Relaxed structures from a DFT study of Sb on Ti's site in TiO2 (P42/mnm)

They can include metastable forms and reference structures, such as a clean host or a free molecule. Learned potentials proposed many of the starting structures, and made any amorphous part.

A periodic cell (O52SbTi25, charge +1), relaxed in r2SCAN:
78
Lattice="9.1927 0 -2.9531 0 4.5963 -8.8593 4.5963 9.1927 0" pbc="T T T"
O 8.285 5.503 -10.319
Ti 6.895 6.9 -10.341
O 10.099 8.297 -10.332
O 8.3 10.09 -10.332
Ti 11.468 11.482 -10.3
O 10.089 12.888 -10.332
Sb 0.003 4.595 -8.857
Ti 4.6 4.621 -8.862
O 1.401 5.995 -8.86
O 5.994 5.997 -8.856
O 10.594 5.998 -8.86
O 3.195 7.787 -8.862
O 7.795 7.794 -8.857
Ti 4.586 9.191 -8.899
O 5.993 10.593 -8.86
O 10.591 10.593 -8.851
O 7.792 12.392 -8.862
O 12.39 12.391 -8.855
Ti 9.179 9.172 -8.84
Ti 9.204 4.604 -8.746
O 0.909 3.688 -7.366
O 5.495 3.699 -7.383
O 3.701 5.5 -7.381
O 8.295 5.501 -7.373
Ti 2.329 6.912 -7.357
Ti 6.881 6.901 -7.375
O 5.496 8.295 -7.388
O 10.096 8.292 -7.381
O 3.693 10.09 -7.386
O 8.297 10.089 -7.381
O 12.888 10.095 -7.391
Ti 6.917 11.496 -7.395
Ti 11.476 11.52 -7.378
Ti 4.612 9.223 -5.967
O 3.203 3.195 -5.91
O 7.796 3.2 -5.903
Ti 4.593 4.593 -5.906
O 5.998 5.994 -5.905
O 10.591 5.993 -5.908
O 3.203 7.795 -5.905
O 7.796 7.794 -5.906
Ti 9.208 9.195 -5.905
O 5.998 10.589 -5.908
O 10.592 10.593 -5.902
Ti 9.182 4.566 -5.844
Ti 11.464 6.874 -4.452
Ti 2.321 2.27 -4.435
Ti 6.879 2.29 -4.417
O 0.905 3.694 -4.421
O 5.496 3.7 -4.431
O 10.101 3.699 -4.424
O 3.698 5.496 -4.432
O 8.298 5.494 -4.424
Ti 2.303 6.895 -4.429
Ti 6.915 6.888 -4.438
O 5.5 8.287 -4.438
O 10.092 8.289 -4.43
O 8.299 10.089 -4.429
O 12.885 10.099 -4.444
Ti 4.592 9.185 -3.068
O 1.403 1.398 -2.956
O 6.001 1.396 -2.95
O 3.202 3.196 -2.96
O 7.8 3.195 -2.951
Ti 4.614 4.616 -2.972
O 5.998 5.994 -2.955
O 3.199 7.791 -2.952
O 7.799 7.791 -2.955
O 12.392 7.793 -2.952
Ti 9.206 4.595 -2.913
O 10.598 6.002 -2.949
Ti 9.19 9.165 -2.949
O 3.704 0.901 -1.479
Ti 2.325 2.307 -1.511
O 5.492 3.699 -1.479
O 3.693 5.492 -1.48
Ti 6.896 6.883 -1.47
O 5.507 8.285 -1.492

A periodic cell (O52SbTi25, charge -1), relaxed in r2SCAN:
78
Lattice="9.1927 0 -2.9531 0 4.5963 -8.8593 4.5963 9.1927 0" pbc="T T T"
Sb 9.194 4.599 -11.804
O 8.276 5.516 -10.265
Ti 6.879 6.905 -10.327
O 10.102 8.292 -10.32
O 8.29 10.082 -10.32
Ti 11.468 11.482 -10.316
O 10.093 12.889 -10.32
O 3.232 7.813 -8.851
Ti 4.606 9.206 -8.852
Ti 9.191 9.179 -8.853
O 5.987 10.623 -8.854
O 7.786 12.416 -8.852
Ti 4.605 4.624 -8.847
Ti 9.206 4.615 -8.776
O 1.429 6.023 -8.85
O 5.985 6.004 -8.842
O 10.594 6.004 -8.838
O 7.796 7.805 -8.845
O 10.583 10.584 -8.841
O 12.387 12.395 -8.837
O 5.493 3.704 -7.376
O 3.695 5.505 -7.368
Ti 2.326 6.927 -7.365
Ti 6.91 6.907 -7.364
Ti 11.496 6.904 -7.374
O 5.508 8.309 -7.386
O 10.098 8.295 -7.37
O 3.694 10.108 -7.385
O 8.292 10.089 -7.375
O 12.886 10.111 -7.404
Ti 6.913 11.487 -7.371
Ti 11.491 11.513 -7.389
O 0.917 3.683 -7.307
O 8.274 5.498 -7.336
O 3.221 3.2 -5.893
O 7.788 3.209 -5.903
Ti 4.583 4.588 -5.899
Ti 9.199 4.583 -5.874
O 5.993 6.006 -5.899
O 10.591 5.987 -5.907
O 3.21 7.812 -5.887
O 7.807 7.792 -5.897
Ti 4.605 9.217 -5.926
Ti 9.214 9.21 -5.9
O 6.012 10.589 -5.892
O 10.578 10.599 -5.903
O 5.525 8.3 -4.46
O 12.877 10.113 -4.49
Ti 2.309 2.287 -4.404
Ti 6.884 2.309 -4.424
O 0.915 3.687 -4.393
O 5.505 3.709 -4.422
O 10.105 3.691 -4.412
O 3.7 5.503 -4.428
O 8.293 5.488 -4.411
Ti 6.89 6.891 -4.431
Ti 11.472 6.871 -4.43
O 10.104 8.295 -4.43
O 8.306 10.094 -4.42
O 1.411 1.403 -2.957
O 3.215 3.215 -2.955
O 6.003 5.994 -2.952
O 3.206 7.794 -2.959
O 7.815 7.794 -2.955
Ti 4.593 9.186 -3.022
O 6.011 1.384 -2.943
O 7.814 3.175 -2.945
Ti 4.606 4.621 -2.949
Ti 9.192 4.593 -2.945
O 10.568 5.987 -2.946
O 12.369 7.775 -2.946
Ti 9.195 9.174 -2.949
O 3.706 0.909 -1.476
Ti 2.335 2.319 -1.476
O 5.508 3.718 -1.478
O 3.697 5.507 -1.475
Ti 6.92 6.895 -1.468
O 5.521 8.28 -1.532

A periodic cell (O52SbTi25, atomic moments summing to 0.9 μB), relaxed in r2SCAN:
78
Lattice="9.1927 0 -2.9531 0 4.5963 -8.8593 4.5963 9.1927 0" pbc="T T T"
O 8.292 5.498 -10.319
Ti 6.891 6.893 -10.337
O 10.105 8.29 -10.331
O 8.298 10.083 -10.326
Ti 11.471 11.475 -10.31
O 10.098 12.885 -10.325
Sb 0.004 4.594 -8.855
Ti 4.601 4.622 -8.856
O 1.403 5.988 -8.859
O 10.596 5.997 -8.853
O 3.217 7.785 -8.856
O 7.801 7.792 -8.853
Ti 4.595 9.185 -8.883
O 5.993 10.596 -8.858
O 7.796 12.398 -8.857
O 12.399 12.384 -8.85
Ti 9.209 4.611 -8.754
O 5.996 5.993 -8.848
Ti 9.183 9.172 -8.84
O 10.595 10.585 -8.846
O 0.912 3.688 -7.365
O 5.501 3.694 -7.379
O 3.702 5.493 -7.373
O 8.295 5.494 -7.363
Ti 2.323 6.91 -7.363
Ti 6.896 6.903 -7.372
O 5.508 8.296 -7.383
O 10.099 8.289 -7.375
O 3.695 10.091 -7.386
O 8.298 10.082 -7.378
O 12.89 10.089 -7.385
Ti 6.907 11.498 -7.392
Ti 11.488 11.517 -7.384
Ti 4.61 9.217 -5.953
O 3.211 3.192 -5.901
O 7.802 3.199 -5.902
Ti 4.597 4.584 -5.905
O 6.001 5.996 -5.903
O 10.598 5.986 -5.903
O 3.205 7.797 -5.902
O 7.806 7.787 -5.9
Ti 9.213 9.205 -5.902
O 6.004 10.584 -5.901
O 10.593 10.589 -5.903
Ti 9.199 4.564 -5.847
Ti 2.326 2.269 -4.428
Ti 6.886 2.29 -4.419
O 0.914 3.691 -4.419
O 5.508 3.699 -4.425
O 10.109 3.692 -4.417
O 3.702 5.493 -4.432
O 8.297 5.487 -4.424
Ti 2.311 6.899 -4.421
Ti 6.914 6.884 -4.435
Ti 11.471 6.87 -4.437
O 5.509 8.289 -4.437
O 10.102 8.288 -4.429
O 8.304 10.088 -4.424
O 12.888 10.094 -4.437
O 1.404 1.397 -2.953
O 3.209 3.197 -2.957
Ti 4.612 4.617 -2.963
O 6.001 5.99 -2.952
O 3.206 7.783 -2.952
O 7.807 7.79 -2.954
Ti 4.6 9.183 -3.041
O 6.008 1.384 -2.948
O 7.811 3.185 -2.946
Ti 9.199 4.585 -2.918
O 10.585 5.996 -2.948
O 12.399 7.792 -2.943
Ti 9.2 9.157 -2.945
O 3.705 0.897 -1.477
Ti 2.334 2.303 -1.497
O 5.503 3.699 -1.48
O 3.698 5.492 -1.475
Ti 6.907 6.883 -1.469
O 5.51 8.281 -1.483

A periodic cell (O128SbTi63, charge +1), relaxed in r2SCAN:
192
Lattice="-9.1927 -9.1927 0 9.1927 -9.1927 0 0 -9.1927 11.8124" pbc="T T T"
O -1.395 -15.196 -0.001
Ti 0.004 -13.79 0.001
O -3.201 -12.393 0
O 1.4 -12.392 0.001
O -6.003 -10.587 0.002
O -1.399 -10.592 0
O 3.199 -10.594 0
Ti -4.593 -9.189 -0.001
Ti 0 -9.193 0
Ti 4.592 -9.198 0.001
Sb 9.192 -9.194 0.004
O -7.794 -7.795 0.001
O -3.199 -7.793 -0.001
O 1.398 -7.794 -0.001
O -5.999 -6 0.001
O -1.401 -5.994 -0.001
O 3.2 -5.993 0
Ti -4.597 -4.597 0
Ti -0.005 -4.597 -0.001
Ti 4.596 -4.597 0
O 1.394 -3.191 0.001
O -0.908 -17.48 1.495
Ti -2.311 -16.073 1.476
Ti 2.322 -16.068 1.504
O -3.698 -14.688 1.476
O 0.904 -14.689 1.478
O -5.496 -12.891 1.476
O -0.902 -12.893 1.476
O 3.699 -12.891 1.477
Ti -6.879 -11.503 1.48
Ti -2.298 -11.492 1.473
Ti 2.301 -11.494 1.478
Ti 6.878 -11.508 1.507
O -8.287 -10.099 1.497
O -3.699 -10.095 1.475
O 0.902 -10.095 1.471
O 5.496 -10.097 1.477
O -5.496 -8.289 1.478
O -0.901 -8.291 1.472
O 3.699 -8.292 1.475
Ti -2.3 -6.891 1.476
Ti 2.297 -6.894 1.472
O -3.698 -5.494 1.476
O 0.901 -5.494 1.475
O -0.904 -3.698 1.477
Ti 4.598 -13.788 2.95
O -1.398 -10.591 2.95
Ti 0.001 -9.193 2.923
O 1.398 -7.794 2.949
O -3.197 -16.986 2.955
O 1.399 -16.987 2.957
O -1.399 -15.19 2.955
O 3.2 -15.187 2.958
Ti -4.597 -13.79 2.953
Ti 0 -13.789 2.953
O -7.794 -12.39 2.958
O -3.201 -12.393 2.951
O 1.399 -12.391 2.953
O 5.995 -12.391 2.958
O -5.997 -10.592 2.957
O 3.198 -10.593 2.954
O 7.795 -10.591 2.956
Ti -4.594 -9.194 2.953
Ti 4.596 -9.191 2.954
O -3.198 -7.794 2.952
O -1.399 -5.996 2.953
O 3.2 -5.993 2.951
Ti 0.003 -4.595 2.952
Ti 0.004 -18.38 3.059
O 0.899 -19.285 4.441
O -0.901 -17.485 4.441
O 3.694 -17.486 4.43
Ti -2.317 -16.07 4.43
Ti 2.294 -16.093 4.45
O -3.699 -14.687 4.431
O 0.9 -14.692 4.43
O 5.496 -14.688 4.427
O -5.495 -12.891 4.431
O -0.901 -12.889 4.429
O 3.698 -12.891 4.428
O 8.293 -12.888 4.43
Ti -6.878 -11.509 4.434
Ti -2.301 -11.495 4.418
Ti 2.304 -11.497 4.429
Ti 6.904 -11.484 4.448
O -3.696 -10.094 4.429
O 0.899 -10.092 4.419
O 5.499 -10.093 4.43
O -0.898 -8.295 4.419
O 3.695 -8.293 4.429
Ti -2.303 -6.891 4.426
Ti 2.301 -6.891 4.418
O 0.9 -5.498 4.429
O 1.398 -21.583 5.908
O -1.396 -19.781 5.913
O 3.197 -19.785 5.909
O -3.198 -16.986 5.906
O 1.396 -16.99 5.912
O -5.996 -15.187 5.905
O -1.4 -15.188 5.907
O 3.199 -15.187 5.908
Ti -4.599 -13.79 5.916
Ti 0 -13.789 5.906
Ti 4.598 -13.789 5.896
O -3.2 -12.392 5.904
O 1.399 -12.391 5.905
O 5.995 -12.392 5.907
O -1.397 -10.589 5.9
O 3.197 -10.593 5.906
Ti -4.597 -9.193 5.906
Ti 0.001 -9.194 5.851
Ti 4.596 -9.193 5.906
O -3.198 -7.794 5.903
O 1.395 -7.798 5.899
O -1.399 -5.996 5.904
Ti 0 -4.597 5.906
Ti -0.002 -18.385 5.961
O -0.901 -22.081 7.383
Ti -2.301 -20.688 7.394
Ti 2.302 -20.688 7.385
O -3.696 -19.286 7.383
O 0.898 -19.284 7.393
O -5.5 -17.486 7.382
O -0.9 -17.487 7.393
O 3.695 -17.485 7.383
Ti -6.904 -16.095 7.364
Ti -2.305 -16.082 7.383
Ti 2.301 -16.085 7.394
Ti 6.877 -16.07 7.378
O -8.294 -14.692 7.382
O -3.699 -14.688 7.385
O 0.9 -14.69 7.383
O 5.494 -14.688 7.381
O -5.496 -12.891 7.385
O -0.901 -12.887 7.382
O 3.699 -12.892 7.381
Ti -2.295 -11.486 7.363
Ti 2.317 -11.51 7.382
O -3.695 -10.093 7.382
O 0.901 -10.095 7.37
O -0.901 -8.294 7.37
Ti -0.004 -9.2 8.75
Ti -0.003 -22.983 8.86
O -3.201 -21.586 8.861
O 1.398 -21.583 8.859
O -1.399 -19.785 8.863
O 3.198 -19.785 8.86
Ti -4.597 -18.388 8.858
Ti -0.002 -18.386 8.888
Ti 4.594 -18.385 8.859
O -7.796 -16.988 8.857
O -3.199 -16.986 8.858
O 1.397 -16.988 8.862
O 5.996 -16.987 8.856
O -5.996 -15.188 8.855
O -1.4 -15.188 8.859
O 3.2 -15.186 8.861
O 7.794 -15.19 8.855
Ti -4.599 -13.791 8.862
Ti -0.001 -13.79 8.859
Ti 4.596 -13.79 8.859
O -3.201 -12.392 8.853
O 1.399 -12.389 8.857
O -1.4 -10.592 8.856
O 3.196 -10.593 8.857
O 0.903 -23.881 10.335
O -0.902 -22.085 10.337
O 3.697 -22.085 10.336
Ti -2.298 -20.685 10.341
Ti 2.299 -20.688 10.336
O -3.7 -19.287 10.337
O 0.901 -19.288 10.34
O 5.495 -19.29 10.334
O -5.497 -17.482 10.335
O -0.903 -17.485 10.341
O 3.699 -17.484 10.337
O 8.287 -17.482 10.317
Ti -6.879 -16.07 10.306
Ti -2.302 -16.085 10.334
Ti 2.297 -16.087 10.339
Ti 6.88 -16.077 10.332
O -3.699 -14.688 10.335
O 0.901 -14.687 10.336
O 5.495 -14.688 10.336
O -0.905 -12.89 10.334
O 3.697 -12.891 10.336
Ti -2.324 -11.513 10.308
Ti 2.309 -11.507 10.337
O 0.905 -10.098 10.318
O 6.002 -16.992 11.81
O -3.194 -12.386 11.811
O -1.4 -10.592 11.81

A periodic cell (O52SbTi25, charge +1), relaxed in HSE06:
78
Lattice="9.1927 0 -2.9531 0 4.5963 -8.8593 4.5963 9.1927 0" pbc="T T T"
O 8.287 5.502 -10.317
Ti 6.893 6.901 -10.341
O 10.093 8.301 -10.331
O 8.307 10.082 -10.333
Ti 11.466 11.482 -10.297
O 10.084 12.894 -10.333
Sb 0.002 4.596 -8.857
Ti 4.602 4.625 -8.863
O 1.405 5.999 -8.86
O 5.997 6.006 -8.853
O 10.601 6.004 -8.857
O 3.191 7.783 -8.864
O 7.788 7.792 -8.856
Ti 4.586 9.193 -8.903
O 6.003 10.599 -8.863
O 10.597 10.6 -8.854
O 7.789 12.385 -8.861
O 12.382 12.384 -8.852
Ti 9.178 9.169 -8.837
Ti 9.206 4.604 -8.738
O 0.908 3.69 -7.364
O 5.49 3.705 -7.383
O 3.708 5.495 -7.382
O 8.303 5.493 -7.375
Ti 2.332 6.914 -7.356
Ti 6.879 6.903 -7.374
O 5.489 8.303 -7.388
O 10.088 8.298 -7.379
O 3.701 10.085 -7.386
O 8.305 10.083 -7.381
O 12.897 10.088 -7.389
Ti 6.919 11.496 -7.397
Ti 11.472 11.521 -7.378
Ti 4.615 9.227 -5.972
O 3.198 3.188 -5.909
O 7.788 3.196 -5.904
Ti 4.591 4.593 -5.908
O 6.004 6 -5.906
O 10.598 5.999 -5.904
O 3.195 7.789 -5.908
O 7.789 7.787 -5.905
Ti 9.207 9.197 -5.903
O 6.005 10.592 -5.907
O 10.595 10.599 -5.902
Ti 9.178 4.563 -5.84
Ti 11.461 6.872 -4.454
Ti 2.324 2.268 -4.435
Ti 6.877 2.291 -4.415
O 0.896 3.702 -4.422
O 5.488 3.705 -4.431
O 10.092 3.703 -4.425
O 3.705 5.491 -4.431
O 8.304 5.486 -4.423
Ti 2.303 6.895 -4.428
Ti 6.917 6.886 -4.439
O 5.492 8.295 -4.437
O 10.085 8.294 -4.43
O 8.304 10.084 -4.428
O 12.886 10.097 -4.447
Ti 4.592 9.185 -3.076
O 1.412 1.404 -2.958
O 6.004 1.404 -2.951
O 3.196 3.189 -2.958
Ti 4.616 4.619 -2.974
O 6.006 5.997 -2.955
O 3.193 7.785 -2.955
O 7.796 7.783 -2.958
O 12.388 7.789 -2.952
O 7.791 3.19 -2.949
Ti 9.206 4.592 -2.908
O 10.603 6.006 -2.948
Ti 9.188 9.162 -2.948
O 3.709 0.895 -1.479
Ti 2.327 2.307 -1.514
O 5.486 3.706 -1.479
O 3.7 5.488 -1.481
Ti 6.898 6.883 -1.47
O 5.505 8.287 -1.494

A periodic cell (O52SbTi25, net moment 1 μB), relaxed in HSE06:
78
Lattice="9.1927 0 -2.9531 0 4.5963 -8.8593 4.5963 9.1927 0" pbc="T T T"
Sb 9.194 4.598 -11.781
O 8.288 5.504 -10.305
Ti 6.885 6.918 -10.343
O 10.093 8.303 -10.336
O 8.302 10.08 -10.338
Ti 11.489 11.457 -10.304
O 10.075 12.902 -10.34
Ti 4.609 4.613 -8.858
O 1.41 6.002 -8.86
O 5.998 6.002 -8.858
O 10.601 6.003 -8.863
O 3.192 7.787 -8.864
O 7.79 7.789 -8.86
O 6.009 10.596 -8.858
O 10.579 10.61 -8.872
O 7.792 12.38 -8.856
O 12.366 12.398 -8.87
Ti 4.58 9.192 -8.83
Ti 9.181 9.169 -8.842
Ti 9.197 4.612 -8.729
O 12.852 10.129 -7.479
O 0.907 3.682 -7.356
O 5.48 3.712 -7.388
O 3.706 5.5 -7.382
O 8.306 5.486 -7.372
Ti 2.338 6.906 -7.362
Ti 6.851 6.925 -7.379
O 5.496 8.296 -7.414
O 10.09 8.303 -7.389
O 3.693 10.094 -7.414
O 8.304 10.079 -7.383
Ti 6.915 11.492 -7.395
Ti 11.486 11.502 -7.386
O 3.204 3.189 -5.91
O 7.787 3.188 -5.908
Ti 4.604 4.585 -5.899
O 6.016 5.987 -5.921
O 10.593 5.995 -5.905
O 3.191 7.785 -5.912
O 7.805 7.776 -5.921
Ti 4.612 9.22 -5.855
Ti 9.208 9.187 -5.899
O 6.012 10.593 -5.904
O 10.599 10.596 -5.905
Ti 9.172 4.564 -5.834
Ti 11.48 6.859 -4.46
O 5.528 8.256 -4.526
O 8.283 0.917 -4.397
Ti 2.334 2.27 -4.439
Ti 6.885 2.278 -4.417
O 0.897 3.697 -4.423
O 5.49 3.71 -4.429
O 10.093 3.694 -4.426
O 3.707 5.493 -4.435
O 8.306 5.477 -4.427
Ti 2.311 6.881 -4.428
Ti 6.9 6.906 -4.443
O 10.084 8.298 -4.431
O 8.304 10.083 -4.437
O 1.424 1.416 -2.966
O 3.202 3.196 -2.956
O 6.002 6.007 -2.956
O 10.594 6.007 -2.956
O 3.173 7.773 -2.964
O 7.789 7.789 -2.961
O 12.378 7.791 -2.954
Ti 4.593 9.192 -3.022
O 5.998 1.409 -2.949
O 7.784 3.194 -2.947
Ti 4.622 4.617 -2.941
Ti 9.203 4.604 -2.912
Ti 9.199 9.157 -2.938
O 3.703 0.894 -1.479
Ti 2.33 2.307 -1.52
O 5.491 3.708 -1.485
O 3.7 5.496 -1.486
Ti 6.884 6.898 -1.469
O 5.512 8.281 -1.446

A periodic cell (O52SbTi25, charge -1), relaxed in HSE06:
78
Lattice="9.1927 0 -2.9531 0 4.5963 -8.8593 4.5963 9.1927 0" pbc="T T T"
Sb 9.194 4.599 -11.804
Ti 6.885 6.884 -10.318
O 10.089 8.293 -10.31
O 8.287 10.068 -10.323
Ti 11.446 11.461 -10.324
O 10.074 12.888 -10.311
O 8.251 5.546 -10.114
Ti 4.622 9.218 -8.853
O 5.989 10.66 -8.85
O 7.754 12.428 -8.855
Ti 4.605 4.641 -8.845
Ti 9.226 4.622 -8.778
O 5.963 6.029 -8.83
O 10.62 6.02 -8.838
O 1.522 6.103 -8.85
O 3.251 7.847 -8.85
O 7.774 7.814 -8.828
Ti 9.173 9.175 -8.849
O 10.57 10.584 -8.841
O 12.356 12.379 -8.849
O 5.48 3.714 -7.391
O 3.708 5.504 -7.361
Ti 2.342 6.953 -7.368
O 5.509 8.329 -7.392
O 10.084 8.3 -7.369
O 3.708 10.105 -7.384
O 8.296 10.087 -7.373
O 12.897 10.11 -7.439
Ti 6.914 11.502 -7.355
Ti 11.498 11.518 -7.413
O 8.289 5.505 -7.313
Ti 6.917 6.906 -7.349
O 0.949 3.659 -7.161
O 3.242 3.186 -5.881
O 7.759 3.214 -5.92
Ti 4.575 4.57 -5.898
Ti 9.18 4.578 -5.876
O 6.006 6.007 -5.898
O 10.587 5.987 -5.911
O 3.212 7.812 -5.885
O 7.793 7.792 -5.898
Ti 4.619 9.221 -5.922
Ti 9.223 9.229 -5.9
O 6.039 10.584 -5.877
O 10.558 10.613 -5.916
O 12.849 10.141 -4.636
O 5.51 8.294 -4.483
Ti 2.303 2.282 -4.383
Ti 6.883 2.297 -4.441
O 0.902 3.688 -4.358
O 5.503 3.711 -4.424
O 10.089 3.694 -4.413
O 3.716 5.499 -4.428
O 8.29 5.469 -4.404
Ti 11.456 6.846 -4.429
Ti 2.304 6.902 -4.422
Ti 6.882 6.892 -4.447
O 10.09 8.294 -4.436
O 8.32 10.085 -4.405
O 3.229 3.214 -2.956
O 6.024 5.985 -2.968
O 3.18 7.778 -2.958
O 7.835 7.77 -2.967
Ti 4.575 9.179 -3.017
Ti 9.195 9.157 -2.951
O 1.443 1.419 -2.948
O 6.046 1.37 -2.941
O 7.809 3.139 -2.946
Ti 4.625 4.624 -2.949
Ti 9.177 4.58 -2.944
O 10.548 5.952 -2.946
O 12.276 7.695 -2.947
O 5.548 8.253 -1.681
O 3.724 0.91 -1.486
Ti 2.353 2.337 -1.47
O 5.511 3.731 -1.473
O 3.71 5.505 -1.486
Ti 6.913 6.916 -1.478

A periodic cell (O52SbTi25, charge +1), relaxed in DD-RSH-CAM:
78
Lattice="9.1927 0 -2.9531 0 4.5963 -8.8593 4.5963 9.1927 0" pbc="T T T"
O 8.291 5.499 -10.321
Ti 6.889 6.904 -10.341
O 10.09 8.303 -10.333
O 8.311 10.078 -10.334
Ti 11.467 11.483 -10.299
O 10.082 12.897 -10.334
Sb 0.002 4.596 -8.857
Ti 4.604 4.622 -8.863
O 1.406 5.999 -8.861
O 6.001 6.009 -8.855
O 10.604 6.005 -8.856
O 3.186 7.779 -8.864
O 7.785 7.788 -8.857
Ti 4.586 9.193 -8.898
O 6.007 10.6 -8.864
O 10.602 10.604 -8.855
O 7.787 12.38 -8.861
O 12.379 12.382 -8.851
Ti 9.181 9.169 -8.84
Ti 9.205 4.604 -8.746
O 0.905 3.693 -7.368
O 5.488 3.708 -7.381
O 3.71 5.491 -7.383
O 8.306 5.488 -7.378
Ti 2.329 6.911 -7.358
Ti 6.88 6.903 -7.375
O 5.486 8.305 -7.387
O 10.085 8.301 -7.38
O 3.706 10.082 -7.384
O 8.31 10.079 -7.383
O 12.902 10.083 -7.387
Ti 6.921 11.491 -7.398
Ti 11.473 11.519 -7.377
Ti 4.615 9.224 -5.966
O 3.194 3.184 -5.911
O 7.785 3.193 -5.902
Ti 4.591 4.594 -5.908
O 6.008 6.004 -5.907
O 10.603 6.004 -5.901
O 3.19 7.784 -5.91
O 7.785 7.783 -5.905
Ti 9.207 9.195 -5.903
O 6.009 10.595 -5.909
O 10.599 10.603 -5.9
Ti 9.179 4.566 -5.846
Ti 11.464 6.875 -4.452
Ti 2.323 2.27 -4.436
Ti 6.875 2.296 -4.414
O 0.892 3.706 -4.424
O 5.483 3.71 -4.429
O 10.088 3.706 -4.428
O 3.708 5.488 -4.431
O 8.307 5.483 -4.425
Ti 2.303 6.895 -4.428
Ti 6.915 6.885 -4.438
O 5.489 8.3 -4.434
O 10.083 8.298 -4.429
O 8.306 10.08 -4.429
O 12.889 10.094 -4.443
Ti 4.592 9.185 -3.067
O 1.414 1.406 -2.96
O 6.007 1.409 -2.951
O 3.191 3.184 -2.957
Ti 4.613 4.619 -2.971
O 6.008 6.001 -2.953
O 3.19 7.783 -2.956
O 7.792 7.779 -2.957
O 12.387 7.789 -2.951
O 7.786 3.188 -2.948
Ti 9.206 4.592 -2.914
O 10.607 6.01 -2.948
Ti 9.187 9.165 -2.948
O 3.711 0.891 -1.478
Ti 2.325 2.306 -1.513
O 5.482 3.711 -1.477
O 3.704 5.486 -1.478
Ti 6.903 6.88 -1.471
O 5.502 8.29 -1.491

A periodic cell (O52SbTi25, net moment 1 μB), relaxed in DD-RSH-CAM:
78
Lattice="9.1927 0 -2.9531 0 4.5963 -8.8593 4.5963 9.1927 0" pbc="T T T"
Sb 9.193 4.598 -11.787
O 8.294 5.498 -10.303
Ti 6.88 6.92 -10.342
O 10.087 8.304 -10.335
O 8.305 10.079 -10.335
Ti 11.486 11.459 -10.307
O 10.072 12.903 -10.343
Ti 4.611 4.609 -8.856
O 1.412 6.004 -8.855
O 6.002 6.005 -8.86
O 10.6 6.001 -8.86
O 3.189 7.783 -8.863
O 7.787 7.785 -8.861
O 6.014 10.598 -8.856
O 10.582 10.613 -8.87
O 7.793 12.376 -8.855
O 12.363 12.396 -8.87
Ti 4.582 9.192 -8.845
Ti 9.184 9.169 -8.844
Ti 9.196 4.608 -8.731
O 12.86 10.125 -7.493
O 0.903 3.691 -7.354
O 5.482 3.712 -7.387
O 3.709 5.492 -7.383
O 8.306 5.481 -7.368
Ti 2.336 6.906 -7.36
Ti 6.856 6.922 -7.381
O 5.491 8.3 -7.419
O 10.088 8.303 -7.389
O 3.699 10.09 -7.419
O 8.312 10.077 -7.38
Ti 6.922 11.486 -7.392
Ti 11.496 11.491 -7.385
O 3.203 3.188 -5.909
O 7.791 3.179 -5.905
Ti 4.608 4.586 -5.903
O 6.02 5.992 -5.92
O 10.593 5.994 -5.905
O 3.183 7.777 -5.913
O 7.803 7.771 -5.921
Ti 4.612 9.221 -5.87
Ti 9.208 9.183 -5.9
O 6.022 10.604 -5.91
O 10.608 10.591 -5.904
Ti 9.171 4.569 -5.836
Ti 11.477 6.861 -4.462
O 5.525 8.264 -4.541
O 8.28 0.917 -4.387
Ti 2.328 2.272 -4.437
Ti 6.887 2.28 -4.417
O 0.893 3.701 -4.418
O 5.489 3.714 -4.428
O 10.089 3.7 -4.422
O 3.709 5.49 -4.436
O 8.306 5.476 -4.425
Ti 2.312 6.883 -4.428
Ti 6.889 6.915 -4.442
O 10.08 8.299 -4.428
O 8.308 10.082 -4.439
O 1.434 1.423 -2.962
O 3.202 3.195 -2.957
O 5.998 6.017 -2.955
O 10.596 6.008 -2.955
O 3.167 7.767 -2.96
O 7.779 7.793 -2.959
O 12.376 7.788 -2.951
Ti 4.594 9.192 -3.003
O 5.997 1.415 -2.947
O 7.779 3.192 -2.945
Ti 4.617 4.618 -2.948
Ti 9.198 4.604 -2.916
Ti 9.193 9.164 -2.941
O 3.707 0.892 -1.477
Ti 2.328 2.308 -1.517
O 5.488 3.712 -1.488
O 3.7 5.493 -1.486
Ti 6.887 6.895 -1.467
O 5.513 8.279 -1.434
